Relaxed structures: Ga4TeSe2S

A uniaxial stress strained Ga4TeSe2S along [11-20]. Positive strain is tensile. Indices refer to the conventional cell of the ordered crystal (R3m). The atoms and the rest of the lattice relaxed, so that the only stress is the imposed one.

Ga4TeSe2S (R3m), -0.75% uniaxial strain along [11-20], relaxed in PBE+D3(BJ) (VASP):
{"group": "Cm", "cell": {"a": 6.618, "b": 3.786, "c": 16.013, "beta": 98.07}, "sites": [["Ga", "2a", 0.0268, 0.5, 0.5788], ["Ga", "2a", 0.0281, 0, 0.0821], ["Ga", "2a", 0.4749, 0, 0.4242], ["Ga", "2a", 0.4767, 0.5, 0.9287], ["S", "2a", 0.3808, 0.5, 0.6413], ["Se", "2a", 0.2824, 0.5, 0.3511], ["Se", "2a", 0.3856, 0, 0.1557], ["Te", "2a", 0.2786, 0, 0.84]]}

Ga4TeSe2S (R3m), -1.5% uniaxial strain along [11-20], relaxed in PBE+D3(BJ) (VASP):
{"group": "Cm", "cell": {"a": 6.629, "b": 3.757, "c": 16.048, "beta": 98.21}, "sites": [["Ga", "2a", 0.0228, 0, 0.0712], ["Ga", "2a", 0.0249, 0.5, 0.5755], ["Ga", "2a", 0.4712, 0.5, 0.9181], ["Ga", "2a", 0.4727, 0, 0.4213], ["S", "2a", 0.1188, 0, 0.3585], ["Se", "2a", 0.1141, 0.5, 0.8443], ["Se", "2a", 0.2188, 0, 0.6489], ["Te", "2a", 0.2227, 0.5, 0.16]]}

Ga4TeSe2S (R3m), -2.25% uniaxial strain along [11-20], relaxed in PBE+D3(BJ) (VASP):
{"group": "Cm", "cell": {"a": 6.64, "b": 3.728, "c": 16.082, "beta": 98.35}, "sites": [["Ga", "2a", 0.0279, 0.5, 0.5785], ["Ga", "2a", 0.0295, 0, 0.0817], ["Ga", "2a", 0.4754, 0, 0.4246], ["Ga", "2a", 0.4777, 0.5, 0.9289], ["S", "2a", 0.3816, 0.5, 0.6416], ["Se", "2a", 0.2799, 0.5, 0.3511], ["Se", "2a", 0.3862, 0, 0.1557], ["Te", "2a", 0.2759, 0, 0.8399]]}

Ga4TeSe2S (R3m), -2.25% uniaxial strain along [11-20], other dimensions held, relaxed in PBE+D3(BJ) (VASP):
{"group": "Cm", "cell": {"a": 6.607, "b": 3.728, "c": 15.977, "beta": 97.92}, "sites": [["Ga", "2a", 0.0221, 0, 0.0713], ["Ga", "2a", 0.024, 0.5, 0.5757], ["Ga", "2a", 0.4717, 0.5, 0.9179], ["Ga", "2a", 0.4729, 0, 0.4212], ["S", "2a", 0.1198, 0, 0.3577], ["Se", "2a", 0.1156, 0.5, 0.8434], ["Se", "2a", 0.2179, 0, 0.6498], ["Te", "2a", 0.2219, 0.5, 0.161]]}
